Crystal record: CoNiV2Sb4 (P-31m)

This crystal was modelled from CoNiV2P4 (P-3m1) by replacing P by Sb, then rearranging the Co and Ni atoms into a pattern of space group P-31m.

Method
r2SCAN: meta-GGA DFT (VASP), gave the structure
PBEsol: plane-wave DFT (VASP), relaxed for itself
PET-OMat-S: machine-learned potential, relaxed for itself

Computing times, on virtual CPUs of a shared Intel Xeon server
Method | k-points | One run
r2SCAN (VASP) | 6×6×3 | not given
PBEsol (VASP) | 6×6×3 | not given
PET-OMat-S | n/a | under 1 s on 1 CPU
PBEsol+DMFT (w2dynamics) | 6×6×4 | 23 min on 16 CPUs
One run is the wall time to compute the 24-atom cell from scratch, at fixed geometry with those k-points, plus any analysis of its bands, orbitals and charges, which differs between methods. DMFT's k-points and times are for primitive cells, which can have fewer atoms, and one run covers its bands and all the iterations of its loop.

The properties listed below are for a state with no moment on Co or Ni. The density of states is a broadened average over interpolated bands, and can be 20% or more from the value at the Fermi level itself.

Structure
The crystal is trigonal (P-31m). Its primitive cell in extended XYZ format, in Å:
24
Lattice="5.6235 -3.2467 0 0 6.4935 0 0 0 11.9497" pbc="T T T"
Sb 1.856 5.4 1.328
Sb 3.749 2.186 1.328
Sb 0.019 2.154 1.328
Sb 0.019 4.34 10.622
Sb 1.856 1.093 10.622
Sb 3.749 4.307 10.622
Sb 1.894 -1.071 4.626
Sb 3.749 2.142 4.626
Sb 5.604 -1.071 4.626
Sb 5.604 1.071 7.324
Sb 1.894 1.071 7.324
Sb 3.749 -2.142 7.324
V 0 0 3.002
V 1.875 3.247 3.002
V 3.749 0 2.954
V 0 0 8.948
V 1.875 3.247 8.948
V 3.749 0 8.996
Co 0 0 0
Co 1.875 3.247 0
Co 3.749 0 5.975
Ni 3.749 0 0
Ni 0 0 5.975
Ni 1.875 3.247 5.975

Properties
Formation energy (eV/atom): r2SCAN gives −0.027, PBEsol gives −0.086, PET-OMat-S gives −0.056
Volume per atom (Å³): r2SCAN gives 18.18, PBEsol gives 17.77, PET-OMat-S gives 18.44
Bulk modulus (GPa): PET-OMat-S gives 119
Density of states within 0.4 eV of E_F (states/eV per atom): r2SCAN gives 0.73, PBEsol gives 0.75

It has no band gap in r2SCAN. Dynamical mean-field theory (PBEsol+DMFT in w2dynamics; U = 7.3 eV and J = 0.88 eV on Co d; U = 8.5 eV and J = 0.93 eV on Ni d; U = 4.9 eV and J = 0.64 eV on V d; a static U of 2 eV on Sb p) describes the paramagnet at 600 K. Such results depend on U and J, and some true Mott insulators stay metals. The paramagnet is a Fermi liquid. It has a mass enhancement of 1.6 and unscreened d moments of up to 0.7 μB.

Stability
At 0 K, PET-OMat-S finds no imaginary vibration at the zone centre. In r2SCAN another ordering, of space group P312, lies 29 meV/atom lower.